Relaxed structures: Fe9Pt2Ni

One point defect at a time was put into Fe9Pt2Ni: Fe vacancy (site 1 of 4); Fe-on-Ni antisite. The perfect cell has 48 atoms. Its lattice was held, and the atoms relaxed.

Fe9Pt2Ni (P4/mmm), spin-polarized, relaxed in PBEsol:
{"group": "P4/mmm", "cell": {"a": 3.708, "c": 10.443}, "sites": [["Fe", "1c", 0.5, 0.5, 0], ["Fe", "2e", 0, 0.5, 0.5], ["Fe", "2h", 0.5, 0.5, 0.3243], ["Fe", "4i", 0, 0.5, 0.1534], ["Ni", "1a", 0, 0, 0], ["Pt", "2g", 0, 0, 0.3268]]}

A neutral Fe vacancy (site 1 of 4) in Fe9Pt2Ni (P4/mmm), 48-atom cell, spin-polarized, relaxed in PBEsol:
{"group": "Imm2", "cell": {"a": 7.417, "b": 7.417, "c": 20.887}, "sites": [["Fe", "2a", 0, 0, 0.173], ["Fe", "2a", 0, 0, 0.3247], ["Fe", "2a", 0, 0, 0.4997], ["Fe", "2a", 0, 0, 0.675], ["Fe", "2a", 0, 0, 0.8263], ["Fe", "2a", 0, 0, 0.9962], ["Fe", "2b", 0, 0.5, 0.1712], ["Fe", "2b", 0, 0.5, 0.4992], ["Fe", "2b", 0, 0.5, 0.6725], ["Fe", "2b", 0, 0.5, 0.8264], ["Fe", "2b", 0, 0.5, 0.9986], ["Fe", "4d", 0, 0.2499, 0.0809], ["Fe", "4d", 0, 0.2507, 0.5919], ["Fe", "4d", 0, 0.2518, 0.7473], ["Fe", "4d", 0, 0.2519, 0.9152], ["Fe", "4d", 0, 0.2571, 0.4051], ["Fe", "4d", 0, 0.2634, 0.2551], ["Fe", "8e", 0.2329, 0.2518, 0.4984], ["Fe", "8e", 0.2385, 0.2515, 0.1734], ["Fe", "8e", 0.2426, 0.2513, 0.8261], ["Ni", "4c", 0.2461, 0.5, 0.2525], ["Ni", "4c", 0.247, 0, 0.2495], ["Pt", "4c", 0.2454, 0.5, 0.4096], ["Pt", "4c", 0.2456, 0, 0.4127], ["Pt", "4c", 0.2488, 0, 0.5859], ["Pt", "4c", 0.2491, 0, 0.0857]]}

A neutral Fe-on-Ni antisite in Fe9Pt2Ni (P4/mmm), 48-atom cell, spin-polarized, relaxed in PBEsol:
{"group": "I4/mmm", "cell": {"a": 7.417, "c": 20.887}, "sites": [["Fe", "2a", 0, 0, 0], ["Fe", "8h", 0.2475, 0.2475, 0.5], ["Fe", "16m", 0.2497, 0.2497, 0.1617], ["Fe", "16n", 0, 0.2495, 0.4229], ["Fe", "16n", 0, 0.2499, 0.2498], ["Fe", "16n", 0, 0.2503, 0.076], ["Ni", "2b", 0, 0, 0.5], ["Ni", "4c", 0, 0.5, 0], ["Pt", "4e", 0, 0, 0.1627], ["Pt", "4e", 0, 0, 0.3362], ["Pt", "8g", 0, 0.5, 0.1631]]}
